Relaxed structures: USbTe

Superlattices of USbTe and UBiTe were built with (100) interfaces. Each has n planes of Sb and then n of Bi, and n was varied. Each stands free: its atoms and lattice relaxed, so the two kinds of layer share one in-plane lattice. The two pure crystals are given unstrained, in the same structure.

U2BiSbTe2 (P-4m2), 1 + 1 superlattice, spin-polarized, relaxed in r2SCAN:
{"group": "P-4m2", "cell": {"a": 4.402, "c": 9.384}, "sites": [["Bi", "1a", 0, 0, 0], ["Sb", "1b", 0.5, 0.5, 0], ["Te", "2g", 0, 0.5, 0.6279], ["U", "2g", 0, 0.5, 0.2761]]}

U2BiSbTe2 (P21/m), 2 + 2 superlattice, spin-polarized, relaxed in r2SCAN:
{"group": "P2_1/m", "cell": {"a": 8.805, "b": 4.395, "c": 9.405, "beta": 90.01}, "sites": [["Bi", "2e", 0.3706, 0.25, 0.9987], ["Sb", "2e", 0.1204, 0.75, 0.999], ["Te", "2e", 0.1244, 0.25, 0.6261], ["Te", "2e", 0.3744, 0.75, 0.3706], ["U", "2e", 0.1226, 0.25, 0.2738], ["U", "2e", 0.3727, 0.75, 0.7209]]}

UBiTe (P4/nmm), spin-polarized, relaxed in r2SCAN:
{"group": "P4/nmm", "origin": 2, "cell": {"a": 4.453, "c": 9.426}, "sites": [["Bi", "2a", 0.25, 0.75, 0], ["Te", "2c", 0.25, 0.25, 0.3714], ["U", "2c", 0.25, 0.25, 0.7191]]}
